Relaxed structures: Pt2Cu13

Films of Pt2Cu13 were cut with (001), (010) or (100) faces. Each has the bulk's composition, and bare surfaces. Indices refer to the conventional cell of the ordered crystal (P-1). On the cubic axes of the simpler crystal in which Cu and Pt aren't told apart, (001) is of the type {311}, (010) is of the type {431} and (100) is of the type {431}. The in-plane lattice was held at the bulk's, and all atoms relaxed.

Pt2Cu13 (P-1), relaxed in PBEsol:
{"group": "P-1", "cell": {"a": 5.713, "b": 5.754, "c": 6.285, "alpha": 68.16, "beta": 68.63, "gamma": 84.13}, "sites": [["Cu", "1a", 0, 0, 0], ["Cu", "2i", 0.0684, 0.7415, 0.3968], ["Cu", "2i", 0.2034, 0.1949, 0.2019], ["Cu", "2i", 0.2689, 0.9391, 0.5977], ["Cu", "2i", 0.3386, 0.6717, 0.9988], ["Cu", "2i", 0.3972, 0.3954, 0.3954], ["Cu", "2i", 0.4717, 0.1297, 0.7984], ["Pt", "2i", 0.1387, 0.4656, 0.7919]]}

The (001) surface of Pt2Cu13 (P-1), 10.9 Å film, relaxed in r2SCAN:
30
Lattice="5.7795 -0.014 0 -0.5739 5.7076 0 0 0 22.8487" pbc="T T F"
Cu 4.654 0.982 6.647
Cu 0.656 2.946 6.645
Cu 2.299 4.88 6.637
Pt 4.048 3.283 7.45
Cu 2.332 1.368 7.577
Cu 0.06 5.228 7.567
Cu 0.078 1.696 8.696
Cu 1.801 3.626 8.71
Cu 3.495 5.544 8.717
Cu 1.808 0.204 9.79
Cu 3.504 2.064 9.774
Pt 5.268 3.984 9.81
Cu 5.22 0.548 10.86
Cu 1.254 2.429 10.861
Cu 2.913 4.337 10.901
Cu 2.968 0.878 11.948
Cu 4.627 2.787 11.988
Cu 0.661 4.667 11.989
Pt 0.613 1.231 13.039
Cu 2.378 3.152 13.075
Cu 4.073 5.011 13.059
Cu 4.08 1.589 14.139
Cu 1.812 5.379 14.132
Cu 0.024 3.533 14.153
Cu 0.042 0.002 15.282
Cu 3.549 3.847 15.272
Pt 1.833 1.933 15.399
Cu 3.582 0.336 16.211
Cu 5.225 2.269 16.204
Cu 1.228 4.234 16.201

The (001) surface of Pt2Cu13 (P-1), 10.9 Å film, relaxed in PBEsol:
30
Lattice="5.7553 -0.0134 0 -0.571 5.6822 0 0 0 22.8487" pbc="T T F"
Cu 4.636 0.979 6.662
Cu 0.653 2.931 6.661
Cu 2.293 4.856 6.652
Pt 4.035 3.269 7.475
Cu 2.324 1.363 7.592
Cu 0.061 5.204 7.581
Cu 0.076 1.689 8.709
Cu 1.793 3.611 8.722
Cu 3.48 5.52 8.727
Cu 1.798 0.202 9.798
Cu 3.488 2.055 9.782
Pt 5.244 3.967 9.813
Cu 5.2 0.544 10.864
Cu 1.246 2.418 10.865
Cu 2.903 4.318 10.901
Cu 2.954 0.875 11.947
Cu 4.611 2.774 11.984
Cu 0.657 4.648 11.985
Pt 0.613 1.226 13.035
Cu 2.369 3.138 13.067
Cu 4.059 4.991 13.051
Cu 4.064 1.582 14.127
Cu 0.026 3.517 14.14
Cu 1.806 5.355 14.122
Cu 0.041 0.003 15.268
Cu 3.533 3.83 15.256
Pt 1.822 1.924 15.374
Cu 3.564 0.337 16.197
Cu 5.204 2.261 16.187
Cu 1.221 4.214 16.186

The (010) surface of Pt2Cu13 (P-1), 10.7 Å film, relaxed in r2SCAN:
30
Lattice="5.7363 -0.0084 0 -2.2897 5.8815 0 0 0 23.3169" pbc="T T F"
Pt -0.015 2.359 6.621
Cu 0.577 4.803 6.999
Cu 3.457 1.381 7.286
Cu 4.005 3.918 7.61
Cu 1.187 0.499 7.901
Cu 1.786 2.995 8.281
Cu 2.34 5.465 8.592
Cu -0.553 2.067 9.006
Cu 0.025 4.596 9.333
Cu 2.856 1.159 9.682
Cu 3.427 3.677 10.016
Cu 0.584 0.285 10.359
Cu 1.187 2.773 10.743
Cu 1.765 5.23 11.095
Pt 4.584 1.821 11.472
Pt -0.556 4.422 11.845
Cu 2.263 1.014 12.222
Cu 2.841 3.471 12.574
Cu -0.003 0.086 12.958
Cu 0.601 2.567 13.301
Cu 1.172 5.085 13.635
Cu 4.003 1.647 13.984
Cu -1.155 4.185 14.311
Cu 1.688 0.779 14.725
Cu 2.242 3.249 15.036
Cu 2.841 5.745 15.415
Cu 0.023 2.326 15.707
Cu 0.571 4.863 16.031
Cu 3.452 1.441 16.318
Pt 4.043 3.884 16.696

The (010) surface of Pt2Cu13 (P-1), 10.7 Å film, relaxed in PBEsol:
30
Lattice="5.7108 -0.0079 0 -2.2791 5.857 0 0 0 23.3169" pbc="T T F"
Pt -0.013 2.341 6.644
Cu 0.576 4.777 7.01
Cu 3.437 1.378 7.297
Cu 3.986 3.899 7.618
Cu 1.181 0.492 7.916
Cu 1.778 2.98 8.294
Cu 2.329 5.445 8.6
Cu -0.555 2.057 9.019
Cu 0.026 4.57 9.339
Cu 2.844 1.15 9.693
Cu 3.414 3.661 10.022
Cu 0.581 0.283 10.366
Cu 1.183 2.759 10.748
Cu 1.757 5.21 11.096
Pt 4.563 1.818 11.477
Pt -0.552 4.4 11.84
Cu 2.254 1.008 12.221
Cu 2.828 3.459 12.569
Cu -0.002 0.086 12.951
Cu 0.597 2.557 13.295
Cu 1.167 5.068 13.624
Cu 3.985 1.648 13.977
Cu -1.146 4.168 14.298
Cu 1.682 0.773 14.717
Cu 2.233 3.238 15.023
Cu 2.829 5.726 15.401
Cu 0.025 2.319 15.699
Cu 0.574 4.84 16.02
Cu 3.435 1.441 16.307
Pt 4.024 3.877 16.673

The (100) surface of Pt2Cu13 (P-1), 10.6 Å film, relaxed in r2SCAN:
30
Lattice="6.3115 -0.0024 0 -2.1512 5.3642 0 0 0 23.33" pbc="T T F"
Cu 2.159 0.78 6.662
Cu 4.242 2.264 6.995
Cu -0.074 3.779 7.246
Cu 2.065 5.221 7.586
Cu -0.017 1.244 7.883
Pt 2.08 2.747 8.19
Cu 4.14 4.227 8.568
Cu 2.052 0.245 9.029
Cu 4.139 1.64 9.383
Pt -0.113 3.119 9.741
Cu 2.043 4.587 10.084
Cu -0.051 0.611 10.429
Cu 2.056 2.072 10.792
Cu 4.087 3.562 11.112
Cu -0.089 5 11.509
Cu 4.159 1.033 11.821
Cu -0.017 2.472 12.218
Cu 2.014 3.961 12.538
Cu 6.273 0.059 12.901
Cu 2.028 1.447 13.246
Pt 4.183 2.915 13.589
Cu -0.069 4.394 13.947
Cu 4.169 0.425 14.301
Cu -0.07 1.807 14.762
Pt 1.99 3.286 15.14
Cu 4.087 4.79 15.447
Cu 2.005 0.813 15.744
Cu 4.144 2.255 16.084
Cu -0.171 3.769 16.335
Cu 1.911 5.254 16.668

The (100) surface of Pt2Cu13 (P-1), 10.6 Å film, relaxed in PBEsol:
30
Lattice="6.2848 -0.0013 0 -2.1412 5.3422 0 0 0 23.33" pbc="T T F"
Cu 2.144 0.777 6.68
Cu 4.217 2.253 7.012
Cu -0.077 3.759 7.262
Cu 2.051 5.194 7.604
Cu -0.021 1.235 7.899
Pt 2.066 2.733 8.21
Cu 4.12 4.204 8.585
Cu 2.042 0.241 9.041
Cu 4.121 1.635 9.392
Pt -0.11 3.103 9.747
Cu 2.032 4.567 10.09
Cu -0.051 0.608 10.433
Cu 2.048 2.064 10.796
Cu 4.072 3.546 11.115
Cu -0.089 4.977 11.509
Cu 4.143 1.033 11.821
Cu -0.018 2.464 12.215
Cu 2.006 3.946 12.534
Cu 6.247 0.06 12.897
Cu 2.022 1.443 13.24
Pt 4.164 2.907 13.583
Cu -0.067 4.375 13.938
Cu 4.153 0.427 14.289
Cu -0.066 1.807 14.745
Pt 1.988 3.278 15.12
Cu 4.075 4.775 15.431
Cu 2.003 0.816 15.726
Cu 4.131 2.251 16.068
Cu -0.163 3.757 16.318
Cu 1.91 5.233 16.65
